Relaxed structures: La5Ir2Zn5

Films of La5Ir2Zn5 with (100) faces were cut to different thicknesses. Each has the bulk's composition, and bare surfaces. Indices refer to the conventional cell of the ordered crystal (C2/m). The in-plane lattice was held at the bulk's, and all atoms relaxed.

La5Ir2Zn5 (C2/m), relaxed in PBEsol:
{"group": "C2/m", "cell": {"a": 15.525, "b": 4.392, "c": 11.313, "beta": 132.22}, "sites": [["Ir", "4i", 0.107, 0.5, 0.2645], ["La", "2a", 0, 0, 0], ["La", "4i", 0.1187, 0.5, 0.814], ["La", "4i", 0.2018, 0.5, 0.5858], ["Zn", "2c", 0, 0, 0.5], ["Zn", "4i", 0.0592, 0, 0.328], ["Zn", "4i", 0.2132, 0.5, 0.1597]]}

La5Ir2Zn5 (C2/m), relaxed in r2SCAN+D3(BJ)-ATM:
{"group": "C2/m", "cell": {"a": 15.726, "b": 4.416, "c": 11.364, "beta": 131.9}, "sites": [["Ir", "4i", 0.1073, 0.5, 0.2655], ["La", "2a", 0, 0, 0], ["La", "4i", 0.1179, 0.5, 0.8122], ["La", "4i", 0.2017, 0.5, 0.5856], ["Zn", "2c", 0, 0, 0.5], ["Zn", "4i", 0.0593, 0, 0.3273], ["Zn", "4i", 0.2117, 0.5, 0.1592]]}

The (100) surface of La5Ir2Zn5 (C2/m), 5.7 Å film, relaxed in r2SCAN:
12
Lattice="11.401 0 0 0 4.4456 0 0 0 17.9023" pbc="T T F"
Zn 5.288 0 6.6
La 9.612 0 6.856
La 1.902 0 7.407
Ir 7.253 0 8.149
Zn 8.384 2.223 8.398
La 5.257 2.223 8.951
Zn 10.958 2.223 8.951
Zn 2.13 2.223 9.504
Ir 3.261 0 9.753
La 8.612 0 10.495
La 0.902 0 11.046
Zn 5.226 0 11.302

The (100) surface of La5Ir2Zn5 (C2/m), 5.7 Å film, relaxed in PBEsol:
12
Lattice="11.3135 0 0 0 4.3924 0 0 0 17.9023" pbc="T T F"
Zn 5.133 0 6.666
La 9.579 0 6.888
La 1.875 0 7.45
Ir 7.178 0 8.125
Zn 8.32 2.196 8.378
La 5.217 2.196 8.951
Zn 10.873 2.196 8.951
Zn 2.114 2.196 9.524
Ir 3.255 0 9.777
La 8.559 0 10.452
La 0.854 0 11.014
Zn 5.301 0 11.236

The (100) surface of La5Ir2Zn5 (C2/m), 5.7 Å film, relaxed in r2SCAN+D3(BJ)-ATM:
12
Lattice="11.3615 0 0 0 4.4193 0 0 0 17.9023" pbc="T T F"
Zn 5.257 0 6.598
La 9.583 0 6.847
La 1.892 0 7.402
Ir 7.225 0 8.142
Zn 8.364 2.21 8.406
La 5.239 2.21 8.951
Zn 10.92 2.21 8.951
Zn 2.113 2.21 9.496
Ir 3.253 0 9.761
La 8.585 0 10.5
La 0.895 0 11.055
Zn 5.221 0 11.304

The (100) surface of La5Ir2Zn5 (C2/m), 11.5 Å film, relaxed in r2SCAN:
24
Lattice="11.401 0 0 0 4.4456 0 0 0 23.6503" pbc="T T F"
Zn 5.247 0 6.442
La 9.588 0 6.661
La 1.949 0 7.569
Ir 7.243 0 7.917
Zn 8.348 2.223 8.231
Zn 11.004 2.223 8.665
La 5.264 2.223 8.879
Zn 2.128 2.223 9.573
Ir 3.325 0 10.046
La 8.76 0 10.385
Zn 5.666 0 11.209
La 0.698 0 11.26
La 3.672 2.223 12.391
Zn 10.105 2.223 12.441
La 7.011 2.223 13.265
Ir 1.045 2.223 13.604
Zn 2.242 0 14.077
La 10.507 0 14.771
Zn 4.767 0 14.985
Zn 7.423 0 15.419
Ir 8.528 2.223 15.734
La 2.421 2.223 16.081
La 6.184 2.223 16.989
Zn 10.525 2.223 17.208

The (100) surface of La5Ir2Zn5 (C2/m), 11.5 Å film, relaxed in PBEsol:
24
Lattice="11.3135 0 0 0 4.3924 0 0 0 23.6503" pbc="T T F"
Zn 5.131 0 6.553
La 9.467 0 6.822
La 1.873 0 7.638
Ir 7.11 0 8.073
Zn 8.24 2.196 8.394
Zn 10.871 2.196 8.779
La 5.154 2.196 8.907
Zn 2.048 2.196 9.631
Ir 3.277 0 10.082
La 8.726 0 10.483
Zn 5.66 0 11.137
La 0.67 0 11.303
La 3.667 2.196 12.348
Zn 9.99 2.196 12.513
La 6.924 2.196 13.167
Ir 1.059 2.196 13.568
Zn 2.289 0 14.019
La 10.496 0 14.744
Zn 4.779 0 14.872
Zn 7.41 0 15.256
Ir 8.54 2.196 15.578
La 2.464 2.196 16.012
La 6.183 2.196 16.828
Zn 10.519 2.196 17.097

The (100) surface of La5Ir2Zn5 (C2/m), 11.5 Å film, relaxed in r2SCAN+D3(BJ)-ATM:
24
Lattice="11.3615 0 0 0 4.4193 0 0 0 23.6503" pbc="T T F"
Zn 5.214 0 6.457
La 9.547 0 6.68
La 1.927 0 7.574
Ir 7.204 0 7.939
Zn 8.321 2.21 8.27
Zn 10.958 2.21 8.692
La 5.238 2.21 8.887
Zn 2.106 2.21 9.583
Ir 3.313 0 10.058
La 8.737 0 10.413
Zn 5.657 0 11.201
La 0.685 0 11.267
La 3.67 2.21 12.383
Zn 10.059 2.21 12.449
La 6.979 2.21 13.237
Ir 1.042 2.21 13.592
Zn 2.249 0 14.067
La 10.479 0 14.763
Zn 4.758 0 14.959
Zn 7.396 0 15.381
Ir 8.513 2.21 15.711
La 2.428 2.21 16.076
La 6.17 2.21 16.971
Zn 10.503 2.21 17.193

The (100) surface of La5Ir2Zn5 (C2/m), 17.2 Å film, relaxed in r2SCAN:
36
Lattice="11.401 0 0 0 4.4456 0 0 0 29.3984" pbc="T T F"
Zn 5.203 0 6.409
La 9.577 0 6.575
La 1.935 0 7.477
Ir 7.243 0 7.818
Zn 8.35 2.223 8.15
Zn 10.989 2.223 8.569
La 5.268 2.223 8.854
Zn 2.12 2.223 9.457
Ir 3.329 0 9.979
La 8.65 0 10.336
La 0.674 0 11.135
Zn 5.62 0 11.276
La 3.613 2.223 12.276
Zn 10.086 2.223 12.284
Ir 1.014 2.223 13.426
La 7.072 2.223 13.35
Zn 2.202 0 13.98
Zn 4.814 0 14.699
La 10.514 0 14.699
Zn 7.425 0 15.418
La 2.556 2.223 16.048
Ir 8.614 2.223 15.972
La 6.014 2.223 17.122
Zn 10.942 2.223 17.114
Zn 4.007 0 18.122
La 8.954 0 18.263
La 0.977 0 19.063
Ir 6.298 0 19.42
Zn 7.507 2.223 19.941
La 4.359 2.223 20.544
Zn 10.039 2.223 20.829
Zn 1.277 2.223 21.249
Ir 2.384 0 21.58
La 7.692 0 21.922
La 0.051 0 22.823
Zn 4.424 0 22.99

The (100) surface of La5Ir2Zn5 (C2/m), 17.2 Å film, relaxed in PBEsol:
36
Lattice="11.3135 0 0 0 4.3924 0 0 0 29.3984" pbc="T T F"
Zn 5.093 0 6.604
La 9.537 0 6.778
La 1.912 0 7.629
Ir 7.168 0 7.976
Zn 8.291 2.196 8.315
Zn 10.894 2.196 8.762
La 5.222 2.196 8.979
Zn 2.089 2.196 9.594
Ir 3.318 0 10.1
La 8.6 0 10.458
La 0.662 0 11.237
Zn 5.609 0 11.359
La 3.604 2.196 12.341
Zn 9.989 2.196 12.343
La 7.017 2.196 13.351
Ir 0.998 2.196 13.471
Zn 2.207 0 14.011
Zn 4.777 0 14.699
La 10.433 0 14.699
Zn 7.346 0 15.388
Ir 8.555 2.196 15.927
La 2.536 2.196 16.048
La 5.95 2.196 17.057
Zn 10.878 2.196 17.055
Zn 3.945 0 18.039
La 8.891 0 18.161
La 0.953 0 18.941
Ir 6.235 0 19.298
Zn 7.464 2.196 19.804
La 4.331 2.196 20.42
Zn 9.973 2.196 20.636
Zn 1.263 2.196 21.084
Ir 2.385 0 21.423
La 7.641 0 21.77
La 0.016 0 22.62
Zn 4.46 0 22.794

The (100) surface of La5Ir2Zn5 (C2/m), 17.2 Å film, relaxed in r2SCAN+D3(BJ)-ATM:
36
Lattice="11.3615 0 0 0 4.4193 0 0 0 29.3984" pbc="T T F"
Zn 5.168 0 6.442
La 9.539 0 6.61
La 1.914 0 7.501
Ir 7.205 0 7.854
Zn 8.322 2.21 8.201
Zn 10.941 2.21 8.617
La 5.242 2.21 8.884
Zn 2.098 2.21 9.487
Ir 3.315 0 10.01
La 8.623 0 10.378
La 0.659 0 11.162
Zn 5.605 0 11.295
La 3.606 2.21 12.295
Zn 10.036 2.21 12.303
La 7.034 2.21 13.339
Ir 1.004 2.21 13.436
Zn 2.201 0 13.993
Zn 4.797 0 14.699
La 10.478 0 14.699
Zn 7.393 0 15.405
Ir 8.59 2.21 15.962
La 2.56 2.21 16.059
La 5.988 2.21 17.104
Zn 10.919 2.21 17.095
Zn 3.989 0 18.103
La 8.935 0 18.237
La 0.971 0 19.02
Ir 6.279 0 19.389
Zn 7.495 2.21 19.911
La 4.352 2.21 20.515
Zn 10.014 2.21 20.781
Zn 1.272 2.21 21.197
Ir 2.389 0 21.544
La 7.68 0 21.897
La 0.055 0 22.788
Zn 4.426 0 22.957
